Crystal record: HfTaCSi (R3m)

The starting structure is that of TaC (Fm-3m), with half of the Ta replaced by Hf and half of the C replaced by Si in one ordered arrangement.

The geometry is from PBE (GPAW, 500 eV cutoff) under symmetry constraints. Values from the machine-learned potential PET-MAD-S 1.6 follow a separate relaxation.

Computing times, on virtual CPUs of a shared server
Method | k-points | One run
PBE (GPAW) | 14×14×14 | 3.3 min on 8 CPUs
PET-MAD-S 1.6 | n/a | under 1 s on 1 CPU
One run is the wall time to compute the 4-atom cell from scratch, at fixed geometry with those k-points, plus any analysis of its bands, orbitals and charges, which differs between methods.

A machine-learned potential finds that this structure, once disturbed, distorts and gains at least 20 meV per atom. The density of states is a broadened average over interpolated bands, and can be 20% or more from the value at the Fermi level itself. The formation energy's elemental references include diamond-cubic C. The Fermi velocity is from interpolated bands, which at times puts it 10 to 20% too low.

The crystal is trigonal, R3m (No. 160, hexagonal axes), with a = 3.207 Å, c = 20.060 Å. Its sites are C 3a (0, 0, 0.7471); Si 3a (0, 0, 0.2535); Hf 3a (0, 0, 0.4784); Ta 3a (0, 0, 0.0210).

Property | PBE | PET-MAD-S 1.6
Formation energy (eV/atom) | −0.549 | −0.680
Volume per atom (Å³) | 14.89 | 14.56
Bulk modulus (GPa) | n/a | 179
Density of states at E_F (states/eV per atom) | 0.61 | n/a
Mean Fermi velocity (10⁵ m/s) | 4.2 | n/a

It has no band gap in PBE, and the states at the Fermi level are mainly Ta d and Hf d.

At 0 K, PET-MAD-S 1.6 finds it unstable, with imaginary vibration in a supercell of 16 atoms (down to 101i cm⁻¹).